Relaxed structures: MnGaGe

In MnGaGe, one Ga atom in 8 was replaced by Ti, V or Re. All runs used one cell of 24 atoms, in which the atoms and the lattice relaxed.

Ti substituting for Ga in MnGaGe (P4/nmm), 1 in 8, spin-polarized, relaxed in r2SCAN (doubtful):
{"group": "I4mm", "cell": {"a": 8.112, "c": 11.71}, "sites": [["Ga", "2a", 0, 0, 0.6582], ["Ga", "4b", 0, 0.5, 0.1477], ["Ga", "8c", 0.2465, 0.2465, 0.3515], ["Ge", "2a", 0, 0, 0.3584], ["Ge", "2a", 0, 0, 0.8717], ["Ge", "4b", 0, 0.5, 0.3592], ["Ge", "8c", 0.2443, 0.2443, 0.1387], ["Mn", "8d", 0, 0.2435, 0.5046], ["Mn", "8d", 0, 0.2595, 0.997], ["Ti", "2a", 0, 0, 0.1307]]}

Ti substituting for Ga in MnGaGe (P4/nmm), 1 in 8, spin-polarized, relaxed in PBEsol:
{"group": "I4mm", "cell": {"a": 7.775, "c": 11.489}, "sites": [["Ga", "2a", 0, 0, 0.6549], ["Ga", "4b", 0, 0.5, 0.1477], ["Ga", "8c", 0.2481, 0.2481, 0.3541], ["Ge", "2a", 0, 0, 0.3579], ["Ge", "2a", 0, 0, 0.8742], ["Ge", "4b", 0, 0.5, 0.3608], ["Ge", "8c", 0.2464, 0.2464, 0.1372], ["Mn", "8d", 0, 0.248, 0.502], ["Mn", "8d", 0, 0.2607, 0.9998], ["Ti", "2a", 0, 0, 0.1238]]}

V substituting for Ga in MnGaGe (P4/nmm), 1 in 8, spin-polarized, relaxed in r2SCAN (doubtful):
{"group": "I4mm", "cell": {"a": 8.095, "c": 11.736}, "sites": [["Ga", "2a", 0, 0, 0.6547], ["Ga", "4b", 0, 0.5, 0.1478], ["Ga", "8c", 0.2468, 0.2468, 0.352], ["Ge", "2a", 0, 0, 0.3559], ["Ge", "2a", 0, 0, 0.8665], ["Ge", "4b", 0, 0.5, 0.3594], ["Ge", "8c", 0.2426, 0.2426, 0.1407], ["Mn", "8d", 0, 0.2445, 0.5046], ["Mn", "8d", 0, 0.2553, 0.9972], ["V", "2a", 0, 0, 0.1305]]}

V substituting for Ga in MnGaGe (P4/nmm), 1 in 8, spin-polarized, relaxed in PBEsol (doubtful):
{"group": "I4mm", "cell": {"a": 7.75, "c": 11.45}, "sites": [["Ga", "2a", 0, 0, 0.6526], ["Ga", "4b", 0, 0.5, 0.1471], ["Ga", "8c", 0.2492, 0.2492, 0.3552], ["Ge", "2a", 0, 0, 0.3509], ["Ge", "2a", 0, 0, 0.8698], ["Ge", "4b", 0, 0.5, 0.3622], ["Ge", "8c", 0.245, 0.245, 0.1391], ["Mn", "8d", 0, 0.2465, 0.5016], ["Mn", "8d", 0, 0.2543, 0.0016], ["V", "2a", 0, 0, 0.1184]]}

Re substituting for Ga in MnGaGe (P4/nmm), 1 in 8, spin-polarized, relaxed in r2SCAN:
{"group": "I4mm", "cell": {"a": 8.063, "c": 11.707}, "sites": [["Ga", "2a", 0, 0, 0.6563], ["Ga", "4b", 0, 0.5, 0.1468], ["Ga", "8c", 0.2481, 0.2481, 0.3531], ["Ge", "2a", 0, 0, 0.3469], ["Ge", "2a", 0, 0, 0.8699], ["Ge", "4b", 0, 0.5, 0.3585], ["Ge", "8c", 0.2362, 0.2362, 0.1432], ["Mn", "8d", 0, 0.2414, 0.5049], ["Mn", "8d", 0, 0.26, 0.9959], ["Re", "2a", 0, 0, 0.1275]]}

Re substituting for Ga in MnGaGe (P4/nmm), 1 in 8, spin-polarized, relaxed in PBEsol:
{"group": "I4mm", "cell": {"a": 7.744, "c": 11.513}, "sites": [["Ga", "2a", 0, 0, 0.6506], ["Ga", "4b", 0, 0.5, 0.1453], ["Ga", "8c", 0.2492, 0.2492, 0.3553], ["Ge", "2a", 0, 0, 0.3551], ["Ge", "2a", 0, 0, 0.8647], ["Ge", "4b", 0, 0.5, 0.3607], ["Ge", "8c", 0.2425, 0.2425, 0.1402], ["Mn", "8d", 0, 0.2475, 0.5022], ["Mn", "8d", 0, 0.2516, 0.9989], ["Re", "2a", 0, 0, 0.1315]]}
